Relaxed structures: ScBiO3

In ScBiO3, every Sc atom was replaced by Al or Fe. Each began in the structure of ScBiO3, and the atoms and the lattice relaxed within its symmetry.

AlBiO3 (R3c), held on the lattice of ScBiO3, relaxed in PBEsol (VASP):
{"group": "R3c", "cell": {"a": 5.717, "c": 14.32}, "sites": [["Al", "6a", 0, 0, 0.2231], ["Bi", "6a", 0, 0, 0.0095], ["O", "18b", 0.1716, 0.344, 0.7819]]}
